Relaxed structures: NbMoS4

Sheets with different numbers of (010) layers were taken from layered NbMoS4, stacked as in the bulk. Indices refer to the conventional cell of the ordered crystal (Pmmn). On the hexagonal axes of the simpler crystal in which Nb and Mo aren't told apart, (010) is of the type {0001}. Each sheet stands free in vacuum, and its atoms and in-plane lattice relaxed.

NbMoS4 (Pmmn), relaxed in rev-vdW-DF2 (Quantum ESPRESSO):
{"group": "Pmmn", "origin": 2, "cell": {"a": 3.257, "b": 12.155, "c": 5.645}, "sites": [["Mo", "2b", 0.25, 0.75, 0.5843], ["Nb", "2a", 0.25, 0.25, 0.9221], ["S", "4e", 0.25, 0.1231, 0.5797], ["S", "4e", 0.25, 0.6207, 0.9103]]}

A sheet of NbMoS4 (Pmmn), 1 layer, relaxed in r2SCAN+D3(BJ) (VASP):
6
Lattice="5.6634 0 0 0 3.268 0 0 0 16.1428" pbc="T T F"
S 2.38 0 6.547
S 5.158 1.634 6.516
Nb 0.437 0 8.071
Mo 3.313 1.634 8.071
S 2.38 0 9.596
S 5.158 1.634 9.627

A sheet of NbMoS4 (Pmmn), 1 layer, relaxed in rev-vdW-DF2 (Quantum ESPRESSO):
6
Lattice="5.6526 0 0 0 3.2616 0 0 0 16.1428" pbc="T T F"
S 2.376 0 6.531
S 5.147 1.631 6.504
Nb 0.441 0 8.071
Mo 3.303 1.631 8.071
S 2.376 0 9.612
S 5.147 1.631 9.639

A sheet of NbMoS4 (Pmmn), 2 layers, relaxed in r2SCAN+D3(BJ) (VASP):
12
Lattice="5.6559 0 0 0 3.2636 0 0 0 22.2205" pbc="T T F"
S 2.374 0 6.539
S 5.147 1.632 6.505
Nb 0.433 0 8.065
Mo 3.306 1.632 8.069
S 2.374 0 9.59
S 5.149 1.632 9.618
S 0.507 0 12.602
S 3.282 1.632 12.631
Mo 2.35 0 14.152
Nb 5.223 1.632 14.155
S 0.509 0 15.715
S 3.282 1.632 15.681

A sheet of NbMoS4 (Pmmn), 2 layers, relaxed in rev-vdW-DF2 (Quantum ESPRESSO):
12
Lattice="5.6475 0 0 0 3.2588 0 0 0 22.2205" pbc="T T F"
S 2.373 0 6.525
S 5.138 1.629 6.494
Nb 0.438 0 8.067
Mo 3.298 1.629 8.071
S 2.371 0 9.609
S 5.141 1.629 9.634
S 0.507 0 12.587
S 3.276 1.629 12.611
Mo 2.349 0 14.149
Nb 5.209 1.629 14.154
S 0.509 0 15.726
S 3.274 1.629 15.696
